Crystal record: TmNiGe3 (Cmmm)

The starting structure is Materials Project mp-1079044.

VASP relaxed the atoms and the lattice in PBE, with PBE PAW potentials (Ni_pv, Ge_d, Tm_3), a 520 eV cutoff, Gaussian smearing of 0.1 eV and 6×7×6 k-points along the computed cell's own vectors. The spins are collinear and spin–orbit coupling is left out, so no moment has an orbital part. An atom's moment is the part within a sphere round it, so the atoms' moments needn't add up to the cell's.

Computing times, on virtual CPUs of a shared Intel Xeon server
Method | k-points | Work | Runs | Total CPU time
PBE (VASP) | 6×7×6 | 1 cell of 10 atoms, relaxed | 7 | 7.3 h
A total includes any relaxation, mostly from another method's geometry, and further runs for band edges, spin states, other properties or references, whose cells and meshes can differ.

The 4f electrons of Tm are frozen in the core, as in Tm³⁺, so no computed moment includes theirs. By Hund's rules the free ion has 7 μB, from spin and orbit together, and a crystal's field can lower that. The PBE formation energy is against the pure elements, each relaxed by the same method, and has no fitted corrections. In a test on known compounds, such values lay typically 0.05 eV per atom from measured enthalpies, and over 0.18 in one case of ten. It doesn't show whether the crystal is stable against other compounds.

Net spin moment of the 10-atom cell, without the 4f electrons of Tm: PBE gives 0.00 μB
Formation energy: PBE gives −0.537 eV/atom
Volume: PBE gives 17.92 Å³ per atom

In PBE the state given has no atom with a moment of 0.1 μB or more, and no gap or one of under 0.1 eV. Its spins started with sizes of 1.5 μB on Ni. The crystal was first relaxed from a start with parallel spins, and two other patterns of signs were then tried at that geometry. Both ended with much the same moments as the first. An order that wasn't tried may lie lower. The relaxation kept the symmetry of the atoms and their starting spins. Any distortions of under 0.02 Å were then averaged out.

The crystal is orthorhombic, Cmmm (No. 65), with a = 4.074 Å, b = 21.642 Å, c = 4.064 Å. These and the sites are of the conventional cell, and the computed one has 10 atoms.

Element | Site | Position | Spin moment in PBE, without the 4f electrons of Tm (μB)
Ni | 4i | 0, 0.3884, 0 | 0.00
Ge | 4i | 0, 0.2832, 0 | 0.00
Ge | 4j | 0, 0.4424, 1/2 | 0.00
Ge | 4i | 0, 0.0577, 0 | 0.00
Tm | 4j | 0, 0.1683, 1/2 | 0.00